Relaxed structures: In2O3

A uniaxial stress strained In2O3 along [1-100]. Positive strain is tensile. The atoms and the rest of the lattice relaxed, so that the only stress is the imposed one.

In2O3 (R-3c), -1.5% uniaxial strain along [1-100], relaxed in HSE06 (VASP):
{"group": "C2/c", "cell": {"a": 9.383, "b": 5.533, "c": 5.809, "beta": 122.74}, "sites": [["In", "8f", 0.1055, 0.2492, 0.0692], ["O", "4e", 0, 0.4542, 0.25], ["O", "8f", 0.1486, 0.1007, 0.7495]]}

In2O3 (R-3c), -1.5% uniaxial strain along [1-100], relaxed in PBEsol (VASP):
{"group": "C2/c", "cell": {"a": 9.414, "b": 5.551, "c": 5.804, "beta": 122.87}, "sites": [["In", "8f", 0.1061, 0.2492, 0.0711], ["O", "4e", 0, 0.4556, 0.25], ["O", "8f", 0.148, 0.1011, 0.7495]]}

In2O3 (R-3c), -1.5% uniaxial strain along [1-100], relaxed in r2SCAN (VASP):
{"group": "C2/c", "cell": {"a": 9.415, "b": 5.552, "c": 5.815, "beta": 122.81}, "sites": [["In", "8f", 0.1058, 0.2492, 0.0701], ["O", "4e", 0, 0.4548, 0.25], ["O", "8f", 0.1484, 0.1008, 0.7494]]}

In2O3 (R-3c), -3% uniaxial strain along [1-100], relaxed in HSE06 (VASP):
{"group": "C2/c", "cell": {"a": 9.24, "b": 5.564, "c": 5.812, "beta": 122.33}, "sites": [["In", "8f", 0.1041, 0.2484, 0.068], ["O", "4e", 0, 0.4556, 0.25], ["O", "8f", 0.1488, 0.0997, 0.749]]}

In2O3 (R-3c), -3% uniaxial strain along [1-100], relaxed in PBEsol (VASP):
{"group": "C2/c", "cell": {"a": 9.271, "b": 5.583, "c": 5.807, "beta": 122.43}, "sites": [["In", "8f", 0.1047, 0.2484, 0.0697], ["O", "4e", 0, 0.4572, 0.25], ["O", "8f", 0.1482, 0.1, 0.7491]]}

In2O3 (R-3c), -3% uniaxial strain along [1-100], relaxed in r2SCAN (VASP):
{"group": "C2/c", "cell": {"a": 9.272, "b": 5.583, "c": 5.818, "beta": 122.37}, "sites": [["In", "8f", 0.1044, 0.2484, 0.0688], ["O", "4e", 0, 0.4563, 0.25], ["O", "8f", 0.1487, 0.0997, 0.749]]}

In2O3 (R-3c), -4.5% uniaxial strain along [1-100], relaxed in HSE06 (VASP):
{"group": "C2/c", "cell": {"a": 9.098, "b": 5.594, "c": 5.818, "beta": 121.9}, "sites": [["In", "8f", 0.1026, 0.2477, 0.0666], ["O", "4e", 0, 0.4571, 0.25], ["O", "8f", 0.1491, 0.0985, 0.7485]]}

In2O3 (R-3c), -4.5% uniaxial strain along [1-100], relaxed in PBEsol (VASP):
{"group": "C2/c", "cell": {"a": 9.127, "b": 5.614, "c": 5.813, "beta": 121.97}, "sites": [["In", "8f", 0.1032, 0.2478, 0.0682], ["O", "4e", 0, 0.4588, 0.25], ["O", "8f", 0.1486, 0.0987, 0.7487]]}

In2O3 (R-3c), -4.5% uniaxial strain along [1-100], relaxed in r2SCAN (VASP):
{"group": "C2/c", "cell": {"a": 9.128, "b": 5.613, "c": 5.823, "beta": 121.92}, "sites": [["In", "8f", 0.1029, 0.2477, 0.0673], ["O", "4e", 0, 0.4579, 0.25], ["O", "8f", 0.149, 0.0985, 0.7486]]}

In2O3 (R-3c), -4.5% uniaxial strain along [1-100], other dimensions held, relaxed in HSE06 (VASP):
{"group": "C2/c", "cell": {"a": 9.098, "b": 5.5, "c": 5.73, "beta": 121.95}, "sites": [["In", "8f", 0.1042, 0.2481, 0.0686], ["O", "4e", 0, 0.4575, 0.25], ["O", "8f", 0.1489, 0.0993, 0.7487]]}

In2O3 (R-3c), -4.5% uniaxial strain along [1-100], other dimensions held, relaxed in PBEsol (VASP):
{"group": "C2/c", "cell": {"a": 9.127, "b": 5.518, "c": 5.725, "beta": 122.1}, "sites": [["In", "8f", 0.1049, 0.2481, 0.0707], ["O", "4e", 0, 0.4592, 0.25], ["O", "8f", 0.1483, 0.0997, 0.7488]]}

In2O3 (R-3c), -4.5% uniaxial strain along [1-100], other dimensions held, relaxed in r2SCAN (VASP):
{"group": "C2/c", "cell": {"a": 9.128, "b": 5.519, "c": 5.737, "beta": 122.03}, "sites": [["In", "8f", 0.1045, 0.2481, 0.0695], ["O", "4e", 0, 0.4582, 0.25], ["O", "8f", 0.1488, 0.0994, 0.7487]]}
